Relaxed structures: ZnS

In ZnS, one Zn atom in 16 (site 1 of 2) was replaced by Cr, Pt or Pb. All runs used one cell of 32 atoms, in which the atoms and the lattice relaxed.

Cr substituting for Zn (site 1 of 2) in ZnS (P63mc), 1 in 16, spin-polarized, relaxed in r2SCAN:
{"group": "P3m1", "cell": {"a": 7.617, "c": 12.531}, "sites": [["Cr", "1a", 0, 0, 0.9968], ["S", "1a", 0, 0, 0.3133], ["S", "1a", 0, 0, 0.8054], ["S", "1b", "1/3", "2/3", 0.063], ["S", "1c", "2/3", "1/3", 0.5629], ["S", "3d", 0.0002, 0.5001, 0.8133], ["S", "3d", 0.0006, 0.5003, 0.3136], ["S", "3d", 0.1671, 0.3342, 0.5616], ["S", "3d", 0.3359, 0.1679, 0.065], ["Zn", "1a", 0, 0, 0.5001], ["Zn", "1b", "1/3", "2/3", 0.2501], ["Zn", "1c", "2/3", "1/3", 0.7499], ["Zn", "3d", 0.1676, 0.3353, 0.7481], ["Zn", "3d", 0.3344, 0.1672, 0.2515], ["Zn", "3d", 0.5001, 0.0001, 0.4997], ["Zn", "3d", 0.5002, 0.0004, 0.0001]]}

Cr substituting for Zn (site 1 of 2) in ZnS (P63mc), 1 in 16, spin-polarized, relaxed in PBEsol:
{"group": "P3m1", "cell": {"a": 7.568, "c": 12.43}, "sites": [["Cr", "1a", 0, 0, 0.9991], ["S", "1a", 0, 0, 0.3127], ["S", "1a", 0, 0, 0.8096], ["S", "1b", "1/3", "2/3", 0.0627], ["S", "1c", "2/3", "1/3", 0.5626], ["S", "3d", 0.0001, 0.5, 0.813], ["S", "3d", 0.0005, 0.5003, 0.3133], ["S", "3d", 0.1668, 0.3336, 0.562], ["S", "3d", 0.3342, 0.1671, 0.0638], ["Zn", "1a", 0, 0, 0.4996], ["Zn", "1b", "1/3", "2/3", 0.2499], ["Zn", "1c", "2/3", "1/3", 0.7498], ["Zn", "3d", 0, 0.5, 0.4998], ["Zn", "3d", 0.167, 0.334, 0.7489], ["Zn", "3d", 0.3345, 0.1672, 0.2509], ["Zn", "3d", 0.5001, 0.0003, 0.9997]]}

Cr substituting for Zn (site 1 of 2) in ZnS (P63mc), 1 in 16, spin-polarized, relaxed in r2SCAN+rVV10:
{"group": "P3m1", "cell": {"a": 7.587, "c": 12.487}, "sites": [["Cr", "1a", 0, 0, 0.9963], ["S", "1a", 0, 0, 0.3134], ["S", "1a", 0, 0, 0.8053], ["S", "1b", "1/3", "2/3", 0.063], ["S", "1c", "2/3", "1/3", 0.563], ["S", "3d", 0.0001, 0.5001, 0.8134], ["S", "3d", 0.0006, 0.5003, 0.3137], ["S", "3d", 0.1671, 0.3342, 0.5616], ["S", "3d", 0.3357, 0.1678, 0.0651], ["Zn", "1a", 0, 0, 0.5001], ["Zn", "1b", "1/3", "2/3", 0.25], ["Zn", "1c", "2/3", "1/3", 0.7499], ["Zn", "3d", 0.1678, 0.3355, 0.748], ["Zn", "3d", 0.3344, 0.1672, 0.2515], ["Zn", "3d", 0.5001, 0.0002, 0.4996], ["Zn", "3d", 0.5002, 0.0004, 0.0001]]}

Pt substituting for Zn (site 1 of 2) in ZnS (P63mc), 1 in 16, spin-polarized, relaxed in r2SCAN:
{"group": "P3m1", "cell": {"a": 7.64, "c": 12.436}, "sites": [["Pt", "1a", 0, 0, 0.0075], ["S", "1a", 0, 0, 0.3105], ["S", "1a", 0, 0, 0.8155], ["S", "1b", "1/3", "2/3", 0.062], ["S", "1c", "2/3", "1/3", 0.5621], ["S", "3d", 0.0003, 0.5002, 0.8117], ["S", "3d", 0.0005, 0.5003, 0.313], ["S", "3d", 0.1661, 0.3323, 0.5623], ["S", "3d", 0.3433, 0.1716, 0.0615], ["Zn", "1a", 0, 0, 0.4982], ["Zn", "1b", "1/3", "2/3", 0.25], ["Zn", "1c", "2/3", "1/3", 0.7502], ["Zn", "3d", 0.0002, 0.5001, 0.5006], ["Zn", "3d", 0.0016, 0.5008, 0.9986], ["Zn", "3d", 0.166, 0.332, 0.7505], ["Zn", "3d", 0.3354, 0.1677, 0.2497]]}

Pt substituting for Zn (site 1 of 2) in ZnS (P63mc), 1 in 16, spin-polarized, relaxed in PBEsol (doubtful):
{"group": "P3m1", "cell": {"a": 7.547, "c": 12.471}, "sites": [["Pt", "1a", 0, 0, 0.9951], ["S", "1a", 0, 0, 0.3131], ["S", "1a", 0, 0, 0.806], ["S", "1b", "1/3", "2/3", 0.0635], ["S", "1c", "2/3", "1/3", 0.5633], ["S", "3d", 0.0004, 0.5002, 0.3139], ["S", "3d", 0.167, 0.3341, 0.5619], ["S", "3d", 0.332, 0.166, 0.0645], ["S", "3d", 0.5, 0, 0.8139], ["Zn", "1a", 0, 0, 0.4996], ["Zn", "1b", "1/3", "2/3", 0.2502], ["Zn", "1c", "2/3", "1/3", 0.7499], ["Zn", "3d", 0.1675, 0.335, 0.7484], ["Zn", "3d", 0.3345, 0.1672, 0.2509], ["Zn", "3d", 0.5, 0.0001, 0.4996], ["Zn", "3d", 0.5004, 0.0007, 0]]}

Pt substituting for Zn (site 1 of 2) in ZnS (P63mc), 1 in 16, spin-polarized, relaxed in r2SCAN+rVV10:
{"group": "P3m1", "cell": {"a": 7.609, "c": 12.389}, "sites": [["Pt", "1a", 0, 0, 0.0078], ["S", "1a", 0, 0, 0.3104], ["S", "1a", 0, 0, 0.8156], ["S", "1b", "1/3", "2/3", 0.0621], ["S", "1c", "2/3", "1/3", 0.5622], ["S", "3d", 0.0004, 0.5002, 0.8117], ["S", "3d", 0.0005, 0.5003, 0.313], ["S", "3d", 0.1661, 0.3322, 0.5623], ["S", "3d", 0.3436, 0.1718, 0.0616], ["Zn", "1a", 0, 0, 0.4981], ["Zn", "1b", "1/3", "2/3", 0.2501], ["Zn", "1c", "2/3", "1/3", 0.7503], ["Zn", "3d", 0.0002, 0.5001, 0.5007], ["Zn", "3d", 0.0019, 0.5009, 0.9985], ["Zn", "3d", 0.1659, 0.3318, 0.7505], ["Zn", "3d", 0.3355, 0.1677, 0.2496]]}

Pb substituting for Zn (site 1 of 2) in ZnS (P63mc), 1 in 16, relaxed in r2SCAN:
{"group": "P3m1", "cell": {"a": 7.686, "c": 12.727}, "sites": [["Pb", "1a", 0, 0, 0.9833], ["S", "1a", 0, 0, 0.3172], ["S", "1a", 0, 0, 0.7629], ["S", "1b", "1/3", "2/3", 0.0646], ["S", "1c", "2/3", "1/3", 0.5641], ["S", "3d", 0.001, 0.5005, 0.8152], ["S", "3d", 0.0021, 0.501, 0.3159], ["S", "3d", 0.17, 0.34, 0.5576], ["S", "3d", 0.3634, 0.1817, 0.0763], ["Zn", "1a", 0, 0, 0.5059], ["Zn", "1b", "1/3", "2/3", 0.252], ["Zn", "1c", "2/3", "1/3", 0.7503], ["Zn", "3d", 0.0002, 0.5001, 0.0025], ["Zn", "3d", 0.1722, 0.3444, 0.7419], ["Zn", "3d", 0.3355, 0.1678, 0.2586], ["Zn", "3d", 0.5004, 0.0008, 0.4987]]}

Pb substituting for Zn (site 1 of 2) in ZnS (P63mc), 1 in 16, relaxed in PBEsol:
{"group": "P3m1", "cell": {"a": 7.639, "c": 12.633}, "sites": [["Pb", "1a", 0, 0, 0.9824], ["S", "1a", 0, 0, 0.318], ["S", "1a", 0, 0, 0.7616], ["S", "1b", "1/3", "2/3", 0.0645], ["S", "1c", "2/3", "1/3", 0.5638], ["S", "3d", 0.0007, 0.5003, 0.8152], ["S", "3d", 0.0022, 0.5011, 0.3156], ["S", "3d", 0.1701, 0.3402, 0.5579], ["S", "3d", 0.3637, 0.1819, 0.0761], ["Zn", "1a", 0, 0, 0.507], ["Zn", "1b", "1/3", "2/3", 0.2519], ["Zn", "1c", "2/3", "1/3", 0.75], ["Zn", "3d", 0.0006, 0.5003, 0.0021], ["Zn", "3d", 0.1726, 0.3453, 0.7426], ["Zn", "3d", 0.335, 0.1675, 0.2587], ["Zn", "3d", 0.5003, 0.0007, 0.4986]]}

Pb substituting for Zn (site 1 of 2) in ZnS (P63mc), 1 in 16, relaxed in r2SCAN+rVV10:
{"group": "P3m1", "cell": {"a": 7.651, "c": 12.684}, "sites": [["Pb", "1a", 0, 0, 0.9817], ["S", "1a", 0, 0, 0.318], ["S", "1a", 0, 0, 0.7611], ["S", "1b", "1/3", "2/3", 0.0648], ["S", "1c", "2/3", "1/3", 0.5642], ["S", "3d", 0.0008, 0.5004, 0.8155], ["S", "3d", 0.002, 0.501, 0.3158], ["S", "3d", 0.1703, 0.3406, 0.5576], ["S", "3d", 0.3624, 0.1812, 0.0764], ["Zn", "1a", 0, 0, 0.5068], ["Zn", "1b", "1/3", "2/3", 0.2519], ["Zn", "1c", "2/3", "1/3", 0.7503], ["Zn", "3d", 0.0002, 0.5001, 0.0025], ["Zn", "3d", 0.1726, 0.3452, 0.742], ["Zn", "3d", 0.3349, 0.1674, 0.2588], ["Zn", "3d", 0.5005, 0.001, 0.4984]]}

Pb substituting for Zn (site 1 of 2) in ZnS (P63mc), 1 in 16, relaxed in HISS:
{"group": "P3m1", "cell": {"a": 7.685, "c": 12.727}, "sites": [["Pb", "1a", 0, 0, 0.985], ["S", "1a", 0, 0, 0.3168], ["S", "1a", 0, 0, 0.7643], ["S", "1b", "1/3", "2/3", 0.0645], ["S", "1c", "2/3", "1/3", 0.564], ["S", "3d", 0.001, 0.5005, 0.8148], ["S", "3d", 0.0021, 0.5011, 0.3159], ["S", "3d", 0.1698, 0.3396, 0.5576], ["S", "3d", 0.3628, 0.1814, 0.0759], ["Zn", "1a", 0, 0, 0.5054], ["Zn", "1b", "1/3", "2/3", 0.2521], ["Zn", "1c", "2/3", "1/3", 0.7503], ["Zn", "3d", 0.0003, 0.5001, 0.0023], ["Zn", "3d", 0.1718, 0.3436, 0.7419], ["Zn", "3d", 0.3358, 0.1679, 0.2586], ["Zn", "3d", 0.5004, 0.0007, 0.4989]]}
